Crystal record: Sr3As2 (P-3m1)

The starting structure is a calculated one from the Alexandria database (agm003194475).

Method
We optimised the atoms and lattice with plane-wave PBEsol in GPAW, keeping the symmetry. We then ran the hybrid HSE06 (our DFT code) on the result. For comparison we relaxed it with the machine-learned potential PET-OMat-S and r2SCAN (VASP).

Computing times, on virtual CPUs of a shared AMD EPYC server
Method | k-points | One run
PBEsol (GPAW) | 6×6×4 | not given
r2SCAN (VASP) | 6×6×4 | not given
TASK (VASP) | 6×6×4 | not given
HISS (our DFT code) | 4×4×3 | 37 s on 1 CPU
HSE06 (our DFT code) | 4×4×3 | 33 s on 1 CPU
RPA@r2SCAN (VASP) | n/a | not given
PET-OMat-S | n/a | under 1 s on 1 CPU
One run is the wall time to compute the 5-atom cell from scratch, at fixed geometry with those k-points, plus any analysis of its bands, orbitals and charges, which differs between methods. Semilocal runs correct the energies, forces and stresses of HISS (our DFT code) and HSE06 (our DFT code) for a coarse k-mesh, and a single run's time leaves them out. The RPA's time for a cell covers about twenty starts of its program, on the primitive cell and several k-meshes, which count as one run.

The HSE06 k-mesh is coarse, which can put its gap about 0.1 eV off.

Structure
The crystal is trigonal, P-3m1 (No. 164), with a = 5.213 Å, c = 6.729 Å. Its sites are As 2d (2/3, 1/3, 0.214); Sr 1a (0, 0, 0), 2d (1/3, 2/3, 0.314).

Stability
At 0 K, r2SCAN finds no imaginary vibration at the zone centre. The RPA's numerical error is about 5 meV per atom in a crystal with a clear gap and 15 in one without, or at times three times that, so it doesn't resolve smaller differences. In RPA@r2SCAN (VASP), at the PBEsol geometry and so with some strain energy, this crystal's formation energy from the elements is −1.264 eV/atom, and another structure, of space group Immm, lies 96 meV/atom higher.

Properties
Property | Method and value
Band gap (eV) | PBEsol gives 0.56, HSE06 gives 1.12, r2SCAN gives 1.42
Formation energy (eV/atom) | PBEsol gives −1.096, PET-OMat-S gives −1.093, r2SCAN gives −1.331
Volume per atom (Å³) | PBEsol gives 31.67, PET-OMat-S gives 34.28, r2SCAN gives 33.60
Bulk modulus (GPa) | PET-OMat-S gives 27, r2SCAN gives 27
Harmonic-mean electron mass (m_e) | PBEsol gives 0.422, HSE06 gives 0.416, r2SCAN gives 0.647
Harmonic-mean hole mass (m_e) | PBEsol gives 0.26, HSE06 gives 0.32, r2SCAN gives 0.49
Shear modulus (GPa) | PET-OMat-S gives 13, r2SCAN gives 13
Debye temperature from elasticity (K) | PET-OMat-S gives 184, r2SCAN gives 181
Highest TO phonon at Γ (cm⁻¹) | PET-OMat-S gives 159, r2SCAN gives 167

In PBEsol the gap is indirect; the valence edge is mainly As p; the conduction edge is mainly Sr d. Local-orbital optB88-vdW in the program SIESTA has no result, as it relaxes the crystal to another structure.